Computed properties of Nb6MoPd (Cmmm)

Nb6MoPd was built from Nb6MoPd (I4/mmm) by rearranging the Mo and Pd atoms into a pattern of space group Cmmm.

How was it computed?
The geometry is from r2SCAN (VASP, 450 eV cutoff) under symmetry constraints. Single-point runs followed with the hybrid HSE06 (VASP). Values from PBEsol (GPAW) and the machine-learned potential MACE-MPA-0 follow a separate relaxation.

Computing times, on virtual CPUs of a shared Intel Xeon server
Method | k-points | One run
r2SCAN (VASP) | 6×6×11 | not given
r2SCAN (GPAW) | 6×6×11 | 8.8 min on 8 CPUs
PBEsol (GPAW) | 6×6×11 | 1.7 min on 8 CPUs
r2SCAN-L (VASP) | 6×6×11 | not given
SCAN (VASP) | 6×6×11 | not given
HSE06 (VASP) | 6×6×10 | not given
MACE-MPA-0 | n/a | under 1 s on 1 CPU
One run is the wall time to compute the 8-atom cell from scratch, at fixed geometry with those k-points, plus any analysis of its bands, orbitals and charges, which differs between methods. HSE06 (VASP) takes its exact exchange from every second k-point along each axis.

HSE06 tends to make a metal's bands too wide and its moments too large, so a GGA is often nearer to measurement. The density of states is a broadened average over interpolated bands, and can be 20% or more from the value at the Fermi level itself. The k-mesh alone can make changes of about 3% in the density of states, so its trend here is hardly resolved.

Where are the atoms?
{"space_group": "Cmmm (No. 65)", "abc_angstrom": [6.487, 12.965, 3.287], "angles": [90, 90, 90], "sites": [["Nb", "4i", 0, 0.2545, 0], ["Nb", "8q", 0.2411, 0.1243, 0.5], ["Mo", "2a", 0, 0, 0], ["Pd", "2b", 0, 0.5, 0]]}

What does the calculation predict?
Property | r2SCAN | HSE06 | PBEsol | MACE-MPA-0
Formation energy (eV/atom) | −0.126 | n/a | −0.120 | −0.113
Volume per atom (Å³) | 17.28 | n/a | 16.82 | 17.46
Bulk modulus (GPa) | n/a | n/a | n/a | 195
Density of states at E_F (states/eV per atom) | 0.73 | 0.54 | 0.79 | n/a

It has no band gap in r2SCAN, and the states at the Fermi level are mainly Nb d. It has none in HSE06 either.

What is known of its stability?
At 0 K, MACE-MPA-0 finds no imaginary vibration in a supercell of 32 atoms.